Sc2BiFeO6 (Cm)

The starting structure is that of BiFeO3 (R3m), with half of the Fe replaced by Sc and half of the Bi replaced by Sc in one ordered arrangement.

We optimised the atoms and lattice with plane-wave PBEsol in VASP, keeping the symmetry. We then ran the hybrid HSE06 (VASP) and PBE+U (Quantum ESPRESSO; U = 5 eV on Fe 3d with ortho-atomic projectors) on the result.

Computing times, on virtual CPUs of a shared server
Method | k-points | One run
PBEsol (VASP) | 5×5×4 | not given
PBE+U (Quantum ESPRESSO) | 5×5×4 | 4 min on 6 CPUs
LAK (VASP) | 5×5×4 | not given
HSE06 (VASP) | 3×3×2 | not given
One run is the wall time to compute the 10-atom cell from scratch, at fixed geometry with those k-points, plus any analysis of its bands, orbitals and charges, which differs between methods.

Spin-orbit coupling is left out of the properties listed below, though the crystal holds Bi. The spins were started parallel, and another order may lie lower.

data_Sc2BiFeO6
_symmetry_space_group_name_H-M 'Cm'
_symmetry_Int_Tables_number 8
_cell_length_a 8.409
_cell_length_b 6.001
_cell_length_c 6.745
_cell_angle_alpha 90
_cell_angle_beta 90.2
_cell_angle_gamma 90
loop_
_atom_site_label
_atom_site_fract_x
_atom_site_fract_y
_atom_site_fract_z
O1 0.3925 0.2364 0.5043
O2 0.1247 0 0.768
O3 0.3786 0.2296 0.0492
O4 0.1249 0 0.2877
Sc1 0.0058 0 0.0343
Sc2 0.3582 0 0.2797
Fe1 0.0048 0 0.521
Bi1 0.3851 0 0.7752

Fe has 4 O at 1.85 to 1.94 Å; Bi has 5 O at 2.19 to 2.31 Å.

At 0 K, the machine-learned potential PET-OMat-S finds no imaginary vibration in a supercell of 80 atoms.

Band gap (eV): PBEsol gives 1.07, HSE06 gives 3.17, PBE+U gives 2.26
Formation energy (eV/atom): PBEsol gives −2.282
Spin moment per atom (μB): PBEsol gives 0.50, HSE06 gives 0.50, PBE+U gives 0.50
Volume per atom (Å³): PBEsol gives 17.02

In PBEsol the valence edge is mainly O p and Fe d; the conduction edge is mainly Fe d.